Relaxed structures: GaAlN2

Biaxial strain was applied to GaAlN2 in the (0001) plane. Positive strain is tensile. The atoms and the rest of the lattice relaxed, so that the only stress is the imposed one.

GaAlN2 (P3m1), +0.8% biaxial strain in the (0001) plane, relaxed in PBEsol (VASP):
{"group": "P3m1", "cell": {"a": 3.172, "c": 10.139}, "sites": [["Al", "1a", 0, 0, 0.5013], ["Al", "1b", "1/3", "2/3", 0.745], ["Ga", "1a", 0, 0, 0.9958], ["Ga", "1b", "1/3", "2/3", 0.2518], ["N", "1a", 0, 0, 0.1892], ["N", "1a", 0, 0, 0.6887], ["N", "1b", "1/3", "2/3", 0.4456], ["N", "1b", "1/3", "2/3", 0.9326]]}

GaAlN2 (P3m1), +1.6% biaxial strain in the (0001) plane, relaxed in PBEsol (VASP):
{"group": "P3m1", "cell": {"a": 3.197, "c": 10.096}, "sites": [["Al", "1a", 0, 0, 0.5009], ["Al", "1b", "1/3", "2/3", 0.7445], ["Ga", "1a", 0, 0, 0.9952], ["Ga", "1b", "1/3", "2/3", 0.2513], ["N", "1a", 0, 0, 0.1897], ["N", "1a", 0, 0, 0.6891], ["N", "1b", "1/3", "2/3", 0.4462], ["N", "1b", "1/3", "2/3", 0.9331]]}

GaAlN2 (P3m1), +2.4% biaxial strain in the (0001) plane, relaxed in PBEsol (VASP):
{"group": "P3m1", "cell": {"a": 3.222, "c": 10.052}, "sites": [["Al", "1a", 0, 0, 0.5004], ["Al", "1b", "1/3", "2/3", 0.744], ["Ga", "1a", 0, 0, 0.9946], ["Ga", "1b", "1/3", "2/3", 0.2508], ["N", "1a", 0, 0, 0.1903], ["N", "1a", 0, 0, 0.6896], ["N", "1b", "1/3", "2/3", 0.4467], ["N", "1b", "1/3", "2/3", 0.9336]]}

GaAlN2 (P3m1), +2.4% biaxial strain in the (0001) plane, other dimensions held, relaxed in PBEsol (VASP):
{"group": "P3m1", "cell": {"a": 3.222, "c": 10.182}, "sites": [["Al", "1a", 0, 0, 0.501], ["Al", "1b", "1/3", "2/3", 0.7447], ["Ga", "1a", 0, 0, 0.9953], ["Ga", "1b", "1/3", "2/3", 0.2513], ["N", "1a", 0, 0, 0.1897], ["N", "1a", 0, 0, 0.689], ["N", "1b", "1/3", "2/3", 0.446], ["N", "1b", "1/3", "2/3", 0.933]]}
